Crystal record: MnFeCr4O8 (Imm2)

The starting structure is that of Fe5ZnO8 (F-43m), with Zn replaced by Mn, and the Fe on one of its sites replaced by Cr.

VASP relaxed the atoms and the lattice in PBE+U, with PBE PAW potentials (O, Cr_pv, Mn_pv, Fe_pv), a 520 eV cutoff, Gaussian smearing of 0.05 eV, U = 3.7 eV on Cr d, U = 3.9 eV on Mn d, U = 5.3 eV on Fe d and 5×5×5 k-points along the computed cell's own vectors. r2SCAN was run once at that geometry, with no U, from the same starting spins. Its potential for Cr has the 3p shell in the core. The spins are collinear and spin–orbit coupling is left out, so no moment has an orbital part. An atom's moment is the part within a sphere round it, so the atoms' moments needn't add up to the cell's. In a test, such moments on V to Ni lay typically 0.2 to 0.4 μB from measured ordered moments. In a test, a search of spin orders like the one below ended with antiparallel spins for three in four known antiferromagnets, and with parallel ones for seven in eight ferromagnets.

Computing times, on virtual CPUs of a shared Intel Xeon server
Method | k-points | Work | Runs | Total CPU time
PBE+U (VASP) | 5×5×5 | 1 cell of 14 atoms, relaxed | 8 | 60 min
r2SCAN (VASP) | 5×5×5 | 1 cell of 14 atoms, fixed geometry | 1 | 28 min
A total includes any relaxation, mostly from another method's geometry, and further runs for band edges, spin states, other properties or references, whose cells and meshes can differ.

The relaxed crystal lies within 0.1 Å of the higher symmetry I-4m2. In a test of crystals so near a higher symmetry, about one in twenty had stopped over 1 meV per atom short of its minimum. The PBE+U formation energy is against the pure elements, each relaxed by the same method but with no U on Cr, Mn or Fe. It includes the fitted corrections of Wang et al. (2021) that the Materials Project uses: −0.687 eV for each O, −1.999 eV for each Cr, −1.668 eV for each Mn and −2.256 eV for each Fe. In a test on known compounds, such values lay typically 0.05 eV per atom from measured enthalpies, and over 0.18 in one case of ten. It doesn't show whether the crystal is stable against other compounds.

The crystal is orthorhombic, Imm2 (No. 44), with a = 6.091 Å, b = 6.106 Å, c = 8.442 Å. These and the sites are of the conventional cell, and the computed one has 14 atoms.

Element | Site | Position | Spin moment in PBE+U (μB) | Spin moment in r2SCAN (μB)
O | 4d | 0, 0.2791, 0.8839 | −0.02 | −0.04
O | 4c | 0.2781, 0, 0.6156 | 0.00 | −0.04
O | 4c | 0.2196, 0, 0.1355 | 0.02 | 0.02
O | 4d | 0, 0.2197, 0.3638 | 0.00 | 0.02
Cr | 4c | 0.2497, 0, 0.3752 | 2.95 | 2.90
Cr | 4d | 0, 0.2499, 0.1248 | −2.93 | −2.85
Mn | 2b | 0, 1/2, 0.4993 | 4.57 | 4.44
Fe | 2a | 0, 0, 0.7532 | −3.72 | −3.58

Net spin moment of the 14-atom cell: PBE+U gives 1.00 μB, r2SCAN gives 1.00 μB
Formation energy: PBE+U gives −2.252 eV/atom
Volume: PBE+U gives 11.21 Å³ per atom

In PBE+U the state given has antiparallel spins that don't cancel, and a gap at the computed k-points. Its spins started with sizes of 4 μB on Cr, 5 μB on Mn and 5 μB on Fe. The crystal was first relaxed from a start with parallel spins, and two other patterns of signs were then tried at that geometry. The lower lay 176 meV per atom of Cr, Fe or Mn below the first state, so it was relaxed in its turn and is the one given. The first had parallel spins, with a net moment of 21.00 μB for this cell. An order that wasn't tried may lie lower. The relaxation kept the symmetry of the atoms and their starting spins. Any distortions of under 0.02 Å were then averaged out. The crystal started in the space group F-43m and ended in Imm2. That change may belong to this one state at 0 K, and need not be seen in a sample.